Crystal record: LuTaN2 (P63/mmc)

LuTaN2 was derived from ScTaN2 (P63/mmc) by replacing Sc by Lu.

Structure relaxed by r2SCAN in our DFT code. Relaxed separately: PBEsol (our DFT code), the machine-learned potential MACE-MPA-0 and the hybrid HSE06 (our DFT code).

Computing times, on virtual CPUs of a shared AMD EPYC server
Method | k-points | One run
r2SCAN (our DFT code) | 14×14×4 | 36 s on 1 CPU
r2SCAN (GPAW) | 14×14×4 | not given
PBEsol (our DFT code) | 14×14×4 | 29 s on 1 CPU
TM (VASP) | 14×14×4 | not given
r2SCAN+SOC (our DFT code) | 14×14×4 | 57 s on 2 CPUs
HSE06 (our DFT code) | 11×11×3 | 32 s on 4 CPUs
MACE-MPA-0 | n/a | under 1 s on 1 CPU
One run is the wall time to compute the 8-atom cell from scratch, at fixed geometry with those k-points, plus any analysis of its bands, orbitals and charges, which differs between methods.

HSE06 tends to make a metal's bands too wide and its moments too large, so a GGA is often nearer to measurement. The density of states is a broadened average over interpolated bands, and can be 20% or more from the value at the Fermi level itself.

The crystal is hexagonal (P63/mmc). Its primitive cell in extended XYZ format, in Å:
8
Lattice="3.131 0 0 -1.5655 2.7116 0 0 0 10.8797" pbc="T T T"
N 0 1.808 6.844
N 1.566 0.904 4.036
N 1.566 0.904 1.404
N 0 1.808 9.476
Lu 0 0 0
Lu 0 0 5.44
Ta 0 1.808 2.72
Ta 1.566 0.904 8.16

At 0 K, PBEsol finds no imaginary vibration in a supercell of 400 atoms.

Formation energy (eV/atom): r2SCAN gives −1.731, PBEsol gives −1.692, MACE-MPA-0 gives −1.641, HSE06 gives −1.612
Volume per atom (Å³): r2SCAN gives 11.55, PBEsol gives 11.35, MACE-MPA-0 gives 11.49, HSE06 gives 11.53
Bulk modulus (GPa): PBEsol gives 278, MACE-MPA-0 gives 320, HSE06 gives 279
Density of states at E_F (states/eV per atom): r2SCAN gives 0.01, PBEsol gives 0.02
Shear modulus (GPa): PBEsol gives 195, MACE-MPA-0 gives 199, HSE06 gives 202
Debye temperature from elasticity (K): PBEsol gives 546, MACE-MPA-0 gives 554, HSE06 gives 557
Highest phonon at Γ (cm⁻¹): PBEsol gives 667, MACE-MPA-0 gives 675, HSE06 gives 696

It has no band gap in r2SCAN.